Relaxed structures: HfZrSe3Te

One point defect at a time was put into HfZrSe3Te: Hf-on-Zr antisite; Hf vacancy. The perfect cell has 24 atoms. Its lattice was held, and the atoms relaxed.

HfZrSe3Te (P3m1), relaxed in rev-vdW-DF2 (VASP):
{"group": "P3m1", "cell": {"a": 3.79, "c": 12.627}, "sites": [["Hf", "1a", 0, 0, 0.5145], ["Se", "1b", "1/3", "2/3", 0.8697], ["Se", "1c", "2/3", "1/3", 0.1212], ["Se", "1c", "2/3", "1/3", 0.634], ["Te", "1b", "1/3", "2/3", 0.3652], ["Zr", "1a", 0, 0, 0.9954]]}

A neutral Hf-on-Zr antisite in HfZrSe3Te (P3m1), 24-atom cell, relaxed in r2SCAN+D3(BJ) (VASP):
{"group": "P3m1", "cell": {"a": 7.63, "c": 12.678}, "sites": [["Hf", "1a", 0, 0, 0.0052], ["Hf", "1a", 0, 0, 0.4852], ["Hf", "3d", 0, 0.5, 0.4851], ["Se", "1b", "1/3", "2/3", 0.3688], ["Se", "1b", "1/3", "2/3", 0.8823], ["Se", "1c", "2/3", "1/3", 0.1277], ["Se", "3d", 0.1651, 0.3301, 0.127], ["Se", "3d", 0.33, 0.165, 0.8831], ["Se", "3d", 0.3333, 0.1667, 0.3689], ["Te", "1c", "2/3", "1/3", 0.6309], ["Te", "3d", 0.1667, 0.3334, 0.6309], ["Zr", "3d", 0.5, 0, 0.005]]}

A neutral Hf-on-Zr antisite in HfZrSe3Te (P3m1), 24-atom cell, relaxed in rev-vdW-DF2 (VASP):
{"group": "P3m1", "cell": {"a": 7.579, "c": 12.627}, "sites": [["Hf", "1a", 0, 0, 0.0048], ["Hf", "1a", 0, 0, 0.4856], ["Hf", "3d", 0.5, 0, 0.4855], ["Se", "1b", "1/3", "2/3", 0.366], ["Se", "1b", "1/3", "2/3", 0.8788], ["Se", "1c", "2/3", "1/3", 0.1302], ["Se", "3d", 0.1653, 0.3306, 0.1296], ["Se", "3d", 0.3305, 0.1653, 0.8796], ["Se", "3d", 0.3333, 0.1667, 0.366], ["Te", "1c", "2/3", "1/3", 0.6347], ["Te", "3d", 0.1667, 0.3334, 0.6347], ["Zr", "3d", 0.5, 0.0001, 0.0046]]}

A neutral Hf vacancy in HfZrSe3Te (P3m1), 24-atom cell, relaxed in r2SCAN+D3(BJ) (VASP):
{"group": "P3m1", "cell": {"a": 7.63, "c": 12.678}, "sites": [["Hf", "3d", 0.5058, 0.0116, 0.4653], ["Se", "1b", "1/3", "2/3", 0.3593], ["Se", "1b", "1/3", "2/3", 0.8913], ["Se", "1c", "2/3", "1/3", 0.1336], ["Se", "3d", 0.1652, 0.3305, 0.1313], ["Se", "3d", 0.3158, 0.1579, 0.3729], ["Se", "3d", 0.3352, 0.1676, 0.8859], ["Te", "1c", "2/3", "1/3", 0.624], ["Te", "3d", 0.2003, 0.4005, 0.6332], ["Zr", "1a", 0, 0, 0.0072], ["Zr", "3d", 0.5005, 0.0009, 0.0111]]}

A neutral Hf vacancy in HfZrSe3Te (P3m1), 24-atom cell, relaxed in rev-vdW-DF2 (VASP):
{"group": "P3m1", "cell": {"a": 7.579, "c": 12.627}, "sites": [["Hf", "3d", 0.5052, 0.0105, 0.4666], ["Se", "1b", "1/3", "2/3", 0.3566], ["Se", "1b", "1/3", "2/3", 0.8881], ["Se", "1c", "2/3", "1/3", 0.1364], ["Se", "3d", 0.1651, 0.3302, 0.1337], ["Se", "3d", 0.3135, 0.1567, 0.3706], ["Se", "3d", 0.3354, 0.1677, 0.8825], ["Te", "1c", "2/3", "1/3", 0.6281], ["Te", "3d", 0.1965, 0.3931, 0.6356], ["Zr", "1a", 0, 0, 0.0064], ["Zr", "3d", 0.5005, 0.001, 0.0106]]}
